Tetragonal In5NAs4 from first principles

In5NAs4 was built from In5PAs4 (I-4m2; itself made from InAs by substitution) by replacing P by N.

The geometry is from r2SCAN (VASP, 520 eV cutoff) under symmetry constraints. Single-point runs followed with the hybrid PBE0 (VASP). Values from PBEsol (Quantum ESPRESSO) and the machine-learned potential PET-OMat-S follow a separate relaxation.

Computing times, on virtual CPUs of a shared Intel Xeon server
Method | k-points | One run
r2SCAN (VASP) | 6×6×6 | not given
PBEsol (Quantum ESPRESSO) | 6×6×6 | 2.1 min on 6 CPUs
TPSS (VASP) | 6×6×6 | not given
PBE0 (VASP) | 3×3×3 | not given
PET-OMat-S | n/a | under 1 s on 1 CPU
One run is the wall time to compute the 10-atom cell from scratch, at fixed geometry with those k-points, plus any analysis of its bands, orbitals and charges, which differs between methods.

The crystal is tetragonal (I-4m2). Its primitive cell in POSCAR format:
In5NAs4
1.0
-2.9555 0 -2.9555
2.9555 0 -2.9555
-2.9555 -14.5265 0
N As In
1 4 5
Direct
0 0 0
0.8043 0.1957 0.3914
0.4125 0.5875 0.175
0.5875 0.4125 0.825
0.1957 0.8043 0.6086
0.8587 0.6413 0.2825
0.4664 0.0336 0.0671
0.0336 0.4664 0.9329
0.6413 0.8587 0.7175
0.25 0.25 0.5

Property | Method and value
Band gap (eV) | r2SCAN gives 0.00, PBE0 gives 0.47, PBEsol gives 0.00
Formation energy (eV/atom) | r2SCAN gives −0.223, PBEsol gives −0.054, PET-OMat-S gives −0.076
Volume per atom (Å³) | r2SCAN gives 25.38, PBEsol gives 25.09, PET-OMat-S gives 26.35
Bulk modulus (GPa) | PET-OMat-S gives 56
Highest TO phonon at Γ (cm⁻¹) | PET-OMat-S gives 356

It has no band gap in r2SCAN.

At 0 K, local-orbital vdW-DF in the program SIESTA finds no imaginary vibration at the zone centre.